Sr2InMnO5 (Ima2)

The starting structure is that of Sr2MnGaO5 (Ima2), with Ga replaced by In.

Method
VASP relaxed the atoms and the lattice in PBE+U, with PBE PAW potentials (O, Mn_pv, Sr_sv, In_d), a 520 eV cutoff, Gaussian smearing of 0.05 eV, U = 3.9 eV on Mn d and 4×4×4 k-points along the computed cell's own vectors. r2SCAN was run once at that geometry, with no U, from the same starting spins. The spins are collinear and spin–orbit coupling is left out, so no moment has an orbital part. An atom's moment is the part within a sphere round it, so the atoms' moments needn't add up to the cell's. In a test, such moments on V to Ni lay typically 0.2 to 0.4 μB from measured ordered moments. In a test, a search of spin orders like the one below ended with antiparallel spins for three in four known antiferromagnets, and with parallel ones for seven in eight ferromagnets.

Computing times, on virtual CPUs of a shared Intel Xeon server
Method | k-points | Work | Runs | Total CPU time
PBE+U (VASP) | 4×4×4 | 1 cell of 18 atoms, relaxed | 6 | 2.1 h
r2SCAN (VASP) | 4×4×4 | 1 cell of 18 atoms, fixed geometry | 1 | 64 min
A total includes any relaxation, mostly from another method's geometry, and further runs for band edges, spin states, other properties or references, whose cells and meshes can differ.

The PBE+U formation energy is against the pure elements, each relaxed by the same method but with no U on Mn. It includes the fitted corrections of Wang et al. (2021) that the Materials Project uses: −0.687 eV for each O and −1.668 eV for each Mn. In a test on known compounds, such values lay typically 0.05 eV per atom from measured enthalpies, and over 0.18 in one case of ten. It doesn't show whether the crystal is stable against other compounds.

Results
Net spin moment of the 18-atom cell: PBE+U gives 0.00 μB, r2SCAN gives 0.00 μB
Formation energy: PBE+U gives −2.538 eV/atom
Volume: PBE+U gives 14.41 Å³ per atom

In PBE+U the state given has antiparallel spins that cancel, and a gap at the computed k-points. Its spins started with sizes of 5 μB on Mn. The crystal was first relaxed from a start with parallel spins, and one other pattern of signs was then tried at that geometry. That lay 9 meV per atom of Mn below the first state, so it was relaxed in its turn and is the one given. The first had parallel spins, with a net moment of 8.00 μB for this cell. So small a difference leaves the true order open. The relaxation kept the symmetry of the atoms and their starting spins. Any distortions of under 0.02 Å were then averaged out.

Structure
The crystal is orthorhombic (Ima2). Its 18-atom cell in fractional coordinates:
a, b, c = 5.427, 5.484, 9.531 Å; α, β, γ = 73.28°, 73.46°, 90°
O 0.1622 0.1627 0.7292
O 0.8914 0.8373 0.2708
O 0.3914 0.392 0.2708
O 0.6622 0.608 0.7292
O 0.2594 0.2475 0.007
O 0.2663 0.7525 0.993
O 0.7663 0.7545 0.993
O 0.7594 0.2455 0.007
O 0.3203 0.82 0.5
O 0.8203 0.18 0.5
Mn 0.0134 0 0
Mn 0.5134 0.5 0
Sr 0.6182 0.1164 0.785
Sr 0.4032 0.8836 0.215
Sr 0.9032 0.4014 0.215
Sr 0.1182 0.5986 0.785
In 0.2185 0.2007 0.5
In 0.7185 0.7993 0.5

Spin moments in μB, in the same order of atoms:
PBE+U: 0.02 0.02 −0.02 −0.02 0.00 0.00 0.00 0.00 0.00 0.00 3.74 −3.74 0.00 0.00 0.00 0.00 0.00 0.00
r2SCAN: 0.02 0.02 −0.02 −0.02 0.00 0.00 0.00 0.00 0.00 0.00 3.58 −3.58 0.00 0.00 0.00 0.00 0.00 0.00